Relaxed structures: TiSi4C5

In TiSi4C5, every Ti atom was replaced by Hf or Ta. Each began in the structure of TiSi4C5, and the atoms and the lattice relaxed within its symmetry.

HfSi4C5 (R3m), held on the lattice of TiSi4C5, relaxed in PBEsol (VASP):
{"group": "R3m", "cell": {"a": 3.113, "c": 38.721}, "sites": [["C", "3a", 0, 0, 0.0031], ["C", "3a", 0, 0, 0.1299], ["C", "3a", 0, 0, 0.4], ["C", "3a", 0, 0, 0.6069], ["C", "3a", 0, 0, 0.8593], ["Hf", "3a", 0, 0, 0.551], ["Si", "3a", 0, 0, 0.0817], ["Si", "3a", 0, 0, 0.3516], ["Si", "3a", 0, 0, 0.8118], ["Si", "3a", 0, 0, 0.9547]]}
